Relaxed structures: NaLaNiWO6

One point defect at a time was put into NaLaNiWO6: O vacancy (site 2 of 4); O vacancy (site 4 of 4). The perfect cell has 40 atoms. Its lattice was held, and the atoms relaxed.

NaLaNiWO6 (P21/m), spin-polarized, relaxed in PBEsol:
{"group": "P2_1/m", "cell": {"a": 5.49, "b": 5.453, "c": 7.774, "beta": 90.25}, "sites": [["La", "2e", 0.2509, 0.75, 0.9991], ["Na", "2e", 0.2368, 0.75, 0.4997], ["Ni", "2e", 0.2525, 0.25, 0.2521], ["O", "2e", 0.1793, 0.25, 0.9947], ["O", "2e", 0.328, 0.25, 0.5038], ["O", "4f", 0.0108, 0.0033, 0.7226], ["O", "4f", 0.4928, 0.0078, 0.7993], ["W", "2e", 0.2484, 0.25, 0.7301]]}

A neutral O vacancy (site 2 of 4) in NaLaNiWO6 (P21/m), 40-atom cell, spin-polarized, relaxed in PBEsol:
39
Lattice="-5.4905 5.4529 -0.0007 5.4905 5.4529 0.0007 0.0343 5.4529 -7.7736" pbc="T T T"
La -1.314 6.903 -7.763
La -4.077 9.543 -7.76
La -1.314 12.182 -7.763
O -0.947 9.543 -7.727
O 2.862 8.272 -6.343
O 2.862 10.814 -6.343
O -2.694 8.224 -6.224
O -2.694 10.861 -6.224
O -0.087 5.365 -5.985
O -0.087 13.72 -5.985
Ni 1.421 6.84 -5.803
Ni 1.421 12.245 -5.803
W -1.34 9.543 -5.66
O -0.058 8.18 -5.585
W 4.079 9.543 -5.63
O -0.058 10.905 -5.585
Na 1.352 4.09 -3.865
O -1.825 9.543 -3.926
O 3.677 9.543 -3.887
O -3.722 6.751 -3.85
O 1.769 6.882 -3.849
Na -1.322 6.988 -3.752
Na 1.252 9.543 -3.783
Na -1.322 12.097 -3.752
O 0.083 2.709 -2.203
O 0.083 5.47 -2.203
W -4.093 6.821 -2.056
W 1.397 6.811 -2.055
Ni -1.352 4.09 -1.957
O 0.073 8.18 -1.965
O 0.073 10.906 -1.965
Ni -1.337 9.543 -1.834
O 2.775 5.506 -1.594
O -2.715 8.126 -1.595
O -2.776 5.475 -1.539
O 2.715 8.157 -1.539
La 1.372 4.09 -0.072
O 1.026 1.492 -0.045
O 1.026 6.687 -0.045

A neutral O vacancy (site 4 of 4) in NaLaNiWO6 (P21/m), 40-atom cell, spin-polarized, relaxed in PBEsol:
39
Lattice="-5.4905 5.4529 -0.0007 5.4905 5.4529 0.0007 0.0343 5.4529 -7.7736" pbc="T T T"
La -1.263 6.864 -7.664
La 1.366 9.502 -7.731
O -1.047 9.71 -7.73
La -1.379 12.233 -7.742
O 2.928 8.17 -6.208
O -2.583 8.171 -6.15
O -2.844 10.78 -6.101
O 2.643 10.775 -5.962
O 0.111 13.878 -6.007
Ni 1.368 12.312 -5.856
Ni 1.407 6.858 -5.762
O 0.097 8.406 -5.746
W 4.134 9.612 -5.692
O -0.2 5.643 -5.57
W -1.363 9.62 -5.645
O -0.245 11.122 -5.598
Na -4.097 9.445 -4.107
Na -1.503 6.923 -3.956
Na 1.43 9.604 -3.987
Na 4.197 6.909 -3.852
O -3.878 7.025 -3.873
O 3.944 9.375 -3.903
O -1.694 9.548 -3.856
O 1.81 7.032 -3.839
O 0.927 5.023 -2.192
O 0.286 10.691 -2.157
W -4.114 6.805 -2.081
W 1.296 6.804 -2.108
O -0.26 7.706 -2.095
Ni -1.385 4.03 -1.962
Ni -1.432 9.646 -1.951
O -0.133 2.466 -1.908
O -2.63 5.577 -1.742
O 2.624 7.98 -1.467
O -2.884 8.214 -1.537
O 1.058 6.503 -0.1
O 1.092 1.203 -0.018
La -4.136 4.17 -0.032
O 4.326 4.439 -0.019
